Orthorhombic LaWSb3 from first principles

This crystal was derived from LaCrSb3 (Pbcm) by replacing Cr by W.

Method
We optimised the atoms and lattice with plane-wave PBE in our DFT code, keeping the symmetry. We then ran r2SCAN (VASP) on the result. For comparison we relaxed it with the machine-learned potential SevenNet-l3i5.

Computing times, on virtual CPUs of a shared Intel Xeon (Granite Rapids) server
Method | k-points | One run
PBE (our DFT code) | 2×5×5 | 2.9 min on 2 CPUs
r2SCAN (VASP) | 2×5×5 | not given
SevenNet-l3i5 | n/a | under 1 s on 1 CPU
One run is the wall time to compute the 20-atom cell from scratch, at fixed geometry with those k-points, plus any analysis of its bands, orbitals and charges, which differs between methods.

The density of states is a broadened average over interpolated bands, and can be 20% or more from the value at the Fermi level itself.

Structure
data_LaWSb3
_symmetry_space_group_name_H-M 'Pbcm'
_symmetry_Int_Tables_number 57
_cell_length_a 13.459
_cell_length_b 6.481
_cell_length_c 6.008
_cell_angle_alpha 90
_cell_angle_beta 90
_cell_angle_gamma 90
loop_
_atom_site_label
_atom_site_fract_x
_atom_site_fract_y
_atom_site_fract_z
W1 0.1011 0.75 0
Sb1 0.0639 0.107 0.25
Sb2 0.2164 0.4832 0.25
Sb3 0.5012 0.25 0
La1 0.6912 0.4983 0.25

Properties
Formation energy (eV/atom): PBE gives −0.350, SevenNet-l3i5 gives −0.373
Volume per atom (Å³): PBE gives 26.20, SevenNet-l3i5 gives 26.21
Bulk modulus (GPa): SevenNet-l3i5 gives 67
Density of states within 0.4 eV of E_F (states/eV per atom): PBE gives 0.54, r2SCAN gives 0.48

It has no band gap in PBE.

Stability
At 0 K, SevenNet-l3i5 finds no imaginary vibration in a supercell of 80 atoms.